GdAgSi2 (C2/m)

The starting structure is that of ErNiGe2 (C2/m), with Er replaced by Gd, Ni replaced by Ag, and Ge replaced by Si.

VASP relaxed the atoms and the lattice in PBE+U, with PBE PAW potentials (Si, Ag, Gd), a 520 eV cutoff, Gaussian smearing of 0.1 eV, U = 6 eV on Gd f and 4×4×6 k-points along the computed cell's own vectors. The spins are collinear and spin–orbit coupling is left out, so no moment has an orbital part. An atom's moment is the part within a sphere round it, so the atoms' moments needn't add up to the cell's. In a test, a search of spin orders like the one below ended with antiparallel spins for three in four known antiferromagnets, and with parallel ones for seven in eight ferromagnets.

Computing times, on virtual CPUs of a shared server
Method | k-points | Work | Runs | Total CPU time
PBE+U (VASP) | 4×4×6 | 1 cell of 16 atoms, relaxed | 9 | 25 h
A total includes any relaxation, mostly from another method's geometry, and further runs for band edges, spin states, other properties or references, whose cells and meshes can differ.

The PBE+U formation energy is against the pure elements, each relaxed by the same method, and has no fitted corrections. In a test on known compounds, such values lay typically 0.05 eV per atom from measured enthalpies, and over 0.18 in one case of ten. It doesn't show whether the crystal is stable against other compounds.

Property | Method and value
Net spin moment of the 16-atom cell | PBE+U gives 0.18 μB
Formation energy | PBE+U gives −0.332 eV/atom
Volume | PBE+U gives 19.82 Å³ per atom

In PBE+U the state given has antiparallel spins that don't cancel, and no gap or one of under 0.1 eV. Its spins started with sizes of 7 μB on Gd. The crystal was first relaxed from a start with parallel spins, and two other patterns of signs were then tried at that geometry. The lower lay 3 meV per atom of Gd below the first state, so it was relaxed in its turn and is the one given. The first had parallel spins, with a net moment of 28.53 μB for this cell. So small a difference leaves the true order open. The relaxation kept the symmetry of the atoms and their starting spins. Any distortions of under 0.02 Å were then averaged out.

The crystal is monoclinic, C2/m (No. 12), with a = 16.896 Å, b = 8.656 Å, c = 4.479 Å, β = 104.5°. These and the sites are of the conventional cell, and the computed one has 16 atoms.

Element | Site | Position | Spin moment in PBE+U (μB)
Si | 8j | 0.1851, 0.1377, 0.1852 | 0.02
Si | 4i | 0.0767, 0, 0.4076 | −0.01
Si | 4i | 0.4289, 0, 0.4339 | −0.01
Ag | 8j | 0.3530, 0.2501, 0.3459 | 0.00
Gd | 4i | 0.7049, 0, 0.2007 | −6.92
Gd | 4g | 0, 0.2719, 0 | 6.93